Relaxed structures: Ti2MoCN2

A uniaxial stress strained Ti2MoCN2 along [1-100]. Positive strain is tensile. Indices refer to the conventional cell of the ordered crystal (P-3m1). The atoms and the rest of the lattice relaxed, so that the only stress is the imposed one.

Ti2MoCN2 (P-3m1), unstable to distortion according to a learned potential, relaxed in PBEsol (VASP):
{"group": "P-3m1", "cell": {"a": 2.993, "c": 14.944}, "sites": [["C", "2d", "1/3", "2/3", 0.1741], ["Mo", "2d", "1/3", "2/3", 0.9059], ["N", "1a", 0, 0, 0], ["N", "1b", 0, 0, 0.5], ["N", "2d", "1/3", "2/3", 0.6619], ["Ti", "2c", 0, 0, 0.253], ["Ti", "2d", "1/3", "2/3", 0.4213]]}

Ti2MoCN2 (P-3m1), +0.8% uniaxial strain along [1-100], relaxed in r2SCAN (VASP):
{"group": "C2/m", "cell": {"a": 5.266, "b": 3.01, "c": 15.026, "beta": 90.06}, "sites": [["C", "4i", 0.166, 0.5, 0.1737], ["Mo", "4i", 0.1665, 0.5, 0.9057], ["N", "2a", 0, 0, 0], ["N", "2c", 0, 0, 0.5], ["N", "4i", 0.1668, 0.5, 0.6618], ["Ti", "4i", 0.0012, 0, 0.748], ["Ti", "4i", 0.1668, 0.5, 0.4211]]}

Ti2MoCN2 (P-3m1), +0.8% uniaxial strain along [1-100], relaxed in PBEsol (VASP):
{"group": "C2/m", "cell": {"a": 5.225, "b": 2.987, "c": 14.909, "beta": 90.1}, "sites": [["C", "4i", 0.1658, 0.5, 0.1739], ["Mo", "4i", 0.1669, 0.5, 0.906], ["N", "2a", 0, 0, 0], ["N", "2c", 0, 0, 0.5], ["N", "4i", 0.167, 0.5, 0.6619], ["Ti", "4i", 0.0012, 0, 0.7472], ["Ti", "4i", 0.1666, 0.5, 0.4212]]}

Ti2MoCN2 (P-3m1), +1.6% uniaxial strain along [1-100], relaxed in r2SCAN (VASP):
{"group": "C2/m", "cell": {"a": 5.308, "b": 3.005, "c": 14.992, "beta": 90.1}, "sites": [["C", "4i", 0.1652, 0.5, 0.1735], ["Mo", "4i", 0.1664, 0.5, 0.9058], ["N", "2a", 0, 0, 0], ["N", "2c", 0, 0, 0.5], ["N", "4i", 0.167, 0.5, 0.6618], ["Ti", "4i", 0.0026, 0, 0.7482], ["Ti", "4i", 0.1668, 0.5, 0.421]]}

Ti2MoCN2 (P-3m1), +1.6% uniaxial strain along [1-100], relaxed in PBEsol (VASP):
{"group": "C2/m", "cell": {"a": 5.266, "b": 2.982, "c": 14.873, "beta": 90.18}, "sites": [["C", "4i", 0.1649, 0.5, 0.1736], ["Mo", "4i", 0.1672, 0.5, 0.9062], ["N", "2a", 0, 0, 0], ["N", "2c", 0, 0, 0.5], ["N", "4i", 0.1673, 0.5, 0.662], ["Ti", "4i", 0.0025, 0, 0.7474], ["Ti", "4i", 0.1666, 0.5, 0.4212]]}

Ti2MoCN2 (P-3m1), +2.4% uniaxial strain along [1-100], relaxed in r2SCAN (VASP):
{"group": "C2/m", "cell": {"a": 5.349, "b": 3.0, "c": 14.958, "beta": 90.12}, "sites": [["C", "4i", 0.1643, 0.5, 0.1732], ["Mo", "4i", 0.1664, 0.5, 0.906], ["N", "2a", 0, 0, 0], ["N", "2c", 0, 0, 0.5], ["N", "4i", 0.1673, 0.5, 0.6619], ["Ti", "4i", 0.0041, 0, 0.7485], ["Ti", "4i", 0.167, 0.5, 0.4209]]}

Ti2MoCN2 (P-3m1), +2.4% uniaxial strain along [1-100], relaxed in PBEsol (VASP):
{"group": "C2/m", "cell": {"a": 5.308, "b": 2.977, "c": 14.836, "beta": 90.25}, "sites": [["C", "4i", 0.164, 0.5, 0.1733], ["Mo", "4i", 0.1675, 0.5, 0.9064], ["N", "2a", 0, 0, 0], ["N", "2c", 0, 0, 0.5], ["N", "4i", 0.1677, 0.5, 0.6621], ["Ti", "4i", 0.0039, 0, 0.7476], ["Ti", "4i", 0.1666, 0.5, 0.4211]]}

Ti2MoCN2 (P-3m1), +2.4% uniaxial strain along [1-100], other dimensions held, relaxed in r2SCAN (VASP):
{"group": "C2/m", "cell": {"a": 5.349, "b": 3.016, "c": 15.057, "beta": 90.0}, "sites": [["C", "4i", 0.1653, 0.5, 0.8268], ["Mo", "4i", 0.1655, 0.5, 0.0942], ["N", "2a", 0, 0, 0], ["N", "2c", 0, 0, 0.5], ["N", "4i", 0.1669, 0.5, 0.3381], ["Ti", "4i", 0.0033, 0, 0.2514], ["Ti", "4i", 0.1671, 0.5, 0.579]]}

Ti2MoCN2 (P-3m1), +2.4% uniaxial strain along [1-100], other dimensions held, relaxed in PBEsol (VASP):
{"group": "C2/m", "cell": {"a": 5.308, "b": 2.992, "c": 14.945, "beta": 90.0}, "sites": [["C", "4i", 0.1653, 0.5, 0.8267], ["Mo", "4i", 0.1656, 0.5, 0.0939], ["N", "2a", 0, 0, 0], ["N", "2c", 0, 0, 0.5], ["N", "4i", 0.1671, 0.5, 0.3379], ["Ti", "4i", 0.0031, 0, 0.2523], ["Ti", "4i", 0.1671, 0.5, 0.5789]]}
